Relaxed structures: Hf2Ti2CN3

One point defect at a time was put into Hf2Ti2CN3: Ti vacancy (next to 2 C and 4 N); Hf vacancy (site 1 of 2). The perfect cell has 32 atoms. Its lattice was held, and the atoms relaxed.

A neutral Ti vacancy (next to 2 C and 4 N) in Hf2Ti2CN3 (Pmm2), 32-atom cell, relaxed in PBE (Quantum ESPRESSO):
{"group": "Fmm2", "cell": {"a": 8.915, "b": 12.549, "c": 12.511}, "sites": [["C", "8c", 0, 0.1241, 0.6215], ["C", "8c", 0, 0.1294, 0.1239], ["Hf", "4a", 0, 0, 0.2486], ["Hf", "4a", 0, 0, 0.7569], ["Hf", "8c", 0, 0.2494, 0.2525], ["Hf", "16e", 0.2478, 0.1236, 0.1182], ["N", "8b", 0.25, 0.25, 0.2542], ["N", "8b", 0.25, 0.25, 0.4951], ["N", "8c", 0, 0.124, 0.3785], ["N", "8c", 0, 0.1292, 0.8756], ["N", "8d", 0.2386, 0, 0.4939], ["N", "8d", 0.25, 0, 0.2544], ["Ti", "4a", 0, 0, 0.4991], ["Ti", "8c", 0, 0.2465, 0.001], ["Ti", "16e", 0.2445, 0.1228, 0.8805]]}

A neutral Hf vacancy (site 1 of 2) in Hf2Ti2CN3 (Pmm2), 32-atom cell, relaxed in PBE (Quantum ESPRESSO):
{"group": "Fmm2", "cell": {"a": 8.915, "b": 12.549, "c": 12.511}, "sites": [["C", "8c", 0, 0.126, 0.6219], ["C", "8c", 0, 0.1282, 0.1154], ["Hf", "4a", 0, 0, 0.7542], ["Hf", "8c", 0, 0.2464, 0.2523], ["Hf", "16e", 0.2472, 0.1225, 0.1234], ["N", "8b", 0.25, 0.25, 0.2539], ["N", "8b", 0.25, 0.25, 0.4951], ["N", "8c", 0, 0.1249, 0.878], ["N", "8c", 0, 0.1281, 0.3818], ["N", "8d", 0.2455, 0, 0.7558], ["N", "8d", 0.2497, 0, 0.9949], ["Ti", "4a", 0, 0, 0.0016], ["Ti", "4a", 0, 0, 0.4955], ["Ti", "8c", 0, 0.2486, 0.0007], ["Ti", "16e", 0.2358, 0.1192, 0.3759]]}
